Relaxed structures: Ag2PdO2

Shear strain was applied to Ag2PdO2 between [010] and [001]. The strain is the decrease of the right angle between them, in hundredths of a radian. Only the atoms relaxed in the strained cells.

Ag2PdO2 (Immm), relaxed in PBEsol (GPAW):
{"group": "Immm", "cell": {"a": 2.985, "b": 4.499, "c": 9.935}, "sites": [["Ag", "4i", 0, 0, 0.3603], ["O", "4j", 0, 0.5, 0.3594], ["Pd", "2a", 0, 0, 0]]}

Ag2PdO2 (Immm), relaxed in AM05 (VASP):
{"group": "Immm", "cell": {"a": 2.982, "b": 4.487, "c": 9.994}, "sites": [["Ag", "4i", 0, 0, 0.3606], ["O", "4j", 0, 0.5, 0.3617], ["Pd", "2a", 0, 0, 0]]}

Ag2PdO2 (Immm), relaxed in LAK (VASP):
{"group": "Immm", "cell": {"a": 3.089, "b": 4.636, "c": 10.244}, "sites": [["Ag", "4i", 0, 0, 0.3541], ["O", "4j", 0, 0.5, 0.364], ["Pd", "2a", 0, 0, 0]]}

Ag2PdO2 (Immm), relaxed in optB88-vdW (SIESTA):
{"group": "Immm", "cell": {"a": 3.046, "b": 4.612, "c": 9.999}, "sites": [["Ag", "4i", 0, 0, 0.3562], ["O", "4j", 0, 0.5, 0.3598], ["Pd", "2a", 0, 0, 0]]}

Ag2PdO2 (Immm), +0.75% shear strain between [010] and [001], relaxed in PBEsol (GPAW):
{"group": "C2/m", "cell": {"a": 10.873, "b": 2.986, "c": 4.5, "beta": 114.02}, "sites": [["Ag", "4i", 0.1398, 0.5, 0.6369], ["O", "4i", 0.1406, 0.5, 0.1374], ["Pd", "2a", 0, 0, 0]]}

Ag2PdO2 (Immm), +0.75% shear strain between [010] and [001], relaxed in AM05 (VASP):
{"group": "C2/m", "cell": {"a": 10.93, "b": 2.982, "c": 4.486, "beta": 113.8}, "sites": [["Ag", "4i", 0.1393, 0.5, 0.6363], ["O", "4i", 0.1383, 0.5, 0.1351], ["Pd", "2a", 0, 0, 0]]}

Ag2PdO2 (Immm), +0.75% shear strain between [010] and [001], relaxed in LAK (VASP):
{"group": "C2/m", "cell": {"a": 11.226, "b": 3.09, "c": 4.629, "beta": 113.92}, "sites": [["Ag", "4i", 0.1464, 0.5, 0.6476], ["O", "4i", 0.1358, 0.5, 0.1377], ["Pd", "2a", 0, 0, 0]]}

Ag2PdO2 (Immm), +0.75% shear strain between [010] and [001], relaxed in optB88-vdW (SIESTA):
{"group": "C2/m", "cell": {"a": 10.985, "b": 3.046, "c": 4.611, "beta": 114.39}, "sites": [["Ag", "4i", 0.1438, 0.5, 0.6428], ["O", "4i", 0.1401, 0.5, 0.1392], ["Pd", "2a", 0, 0, 0]]}

Ag2PdO2 (Immm), +1.5% shear strain between [010] and [001], relaxed in PBEsol (GPAW):
{"group": "C2/m", "cell": {"a": 10.843, "b": 2.986, "c": 4.5, "beta": 113.66}, "sites": [["Ag", "4i", 0.1398, 0.5, 0.634], ["O", "4i", 0.1406, 0.5, 0.1342], ["Pd", "2a", 0, 0, 0]]}

Ag2PdO2 (Immm), +1.5% shear strain between [010] and [001], relaxed in AM05 (VASP):
{"group": "C2/m", "cell": {"a": 10.9, "b": 2.982, "c": 4.486, "beta": 113.44}, "sites": [["Ag", "4i", 0.1394, 0.5, 0.6327], ["O", "4i", 0.1382, 0.5, 0.131], ["Pd", "2a", 0, 0, 0]]}

Ag2PdO2 (Immm), +1.5% shear strain between [010] and [001], relaxed in LAK (VASP):
{"group": "C2/m", "cell": {"a": 11.195, "b": 3.09, "c": 4.63, "beta": 113.57}, "sites": [["Ag", "4i", 0.1463, 0.5, 0.6456], ["O", "4i", 0.1358, 0.5, 0.1358], ["Pd", "2a", 0, 0, 0]]}

Ag2PdO2 (Immm), +1.5% shear strain between [010] and [001], relaxed in optB88-vdW (SIESTA):
{"group": "C2/m", "cell": {"a": 10.954, "b": 3.046, "c": 4.611, "beta": 114.03}, "sites": [["Ag", "4i", 0.1439, 0.5, 0.6418], ["O", "4i", 0.1401, 0.5, 0.1384], ["Pd", "2a", 0, 0, 0]]}

Ag2PdO2 (Immm), +2.25% shear strain between [010] and [001], relaxed in PBEsol (GPAW):
{"group": "C2/m", "cell": {"a": 10.812, "b": 2.986, "c": 4.5, "beta": 113.3}, "sites": [["Ag", "4i", 0.1399, 0.5, 0.6313], ["O", "4i", 0.1406, 0.5, 0.1312], ["Pd", "2a", 0, 0, 0]]}

Ag2PdO2 (Immm), +2.25% shear strain between [010] and [001], relaxed in AM05 (VASP):
{"group": "C2/m", "cell": {"a": 10.869, "b": 2.982, "c": 4.487, "beta": 113.08}, "sites": [["Ag", "4i", 0.1395, 0.5, 0.6296], ["O", "4i", 0.1382, 0.5, 0.1274], ["Pd", "2a", 0, 0, 0]]}

Ag2PdO2 (Immm), +2.25% shear strain between [010] and [001], relaxed in LAK (VASP):
{"group": "C2/m", "cell": {"a": 11.163, "b": 3.09, "c": 4.63, "beta": 113.21}, "sites": [["Ag", "4i", 0.1466, 0.5, 0.6425], ["O", "4i", 0.1357, 0.5, 0.1325], ["Pd", "2a", 0, 0, 0]]}

Ag2PdO2 (Immm), +2.25% shear strain between [010] and [001], relaxed in optB88-vdW (SIESTA):
{"group": "C2/m", "cell": {"a": 10.923, "b": 3.046, "c": 4.611, "beta": 113.68}, "sites": [["Ag", "4i", 0.1439, 0.5, 0.6407], ["O", "4i", 0.1401, 0.5, 0.1373], ["Pd", "2a", 0, 0, 0]]}
